Computed properties of MgSn3O4 (I4mm)

The starting structure is that of SnO (P4/nmm), with 1/4 of the Sn replaced by Mg in one ordered arrangement.

Method
PBE+D3(BJ): plane-wave DFT (GPAW), gave the structure
HSE06@PBE: hybrid DFT (GPAW), at the PBE+D3(BJ) geometry
SevenNet-0+D3(BJ): machine-learned potential, relaxed for itself

Computing times, on virtual CPUs of a shared server
Method | k-points | One run
PBE+D3(BJ) (GPAW) | 6×6×6 | 2.9 min on 6 CPUs
r2SCAN (VASP) | 6×6×6 | not given
HSE06@PBE (GPAW) | 4×4×4 | 11 min on 4 CPUs
SevenNet-0+D3(BJ) | n/a | under 1 s on 1 CPU
One run is the wall time to compute the 8-atom cell from scratch, at fixed geometry with those k-points, plus any analysis of its bands, orbitals and charges, which differs between methods.

The HSE06@PBE k-mesh misses a band edge, which was reached by a step of 0.15 eV along the PBE+D3(BJ) bands. In PBE+D3(BJ), the conduction edge lies off the points of symmetry and was only roughly located, which at times puts the electron mass 10% or more off.

Structure
The crystal is tetragonal (I4mm). Its primitive cell in POSCAR format:
MgSn3O4
1.0
-2.7114 2.7114 4.5963
2.7114 -2.7114 4.5963
2.7114 2.7114 -4.5963
O Mg Sn
4 1 3
Direct
0.9903 0.4944 0
0.4944 0.4944 0.5041
0.4944 0.9903 0
0.9903 0.9903 0.4959
0.1836 0.1836 0
0.8646 0.3646 0.5
0.3646 0.8646 0.5
0.618 0.618 0

Properties
Property | Method and value
Band gap (eV) | PBE+D3(BJ) gives 1.33, HSE06@PBE gives 1.94
Formation energy (eV/atom) | PBE+D3(BJ) gives −1.570, SevenNet-0+D3(BJ) gives −1.604
Volume per atom (Å³) | PBE+D3(BJ) gives 16.89, SevenNet-0+D3(BJ) gives 16.88
Bulk modulus (GPa) | SevenNet-0+D3(BJ) gives 26
Harmonic-mean electron mass (m_e) | PBE+D3(BJ) gives 0.312
Highest TO phonon at Γ (cm⁻¹) | SevenNet-0+D3(BJ) gives 529

In PBE+D3(BJ) the gap is indirect; the valence edge is mainly Sn s and O p.

Stability
At 0 K, local-orbital PBEsol+D3 in the program SIESTA finds no imaginary vibration at the zone centre.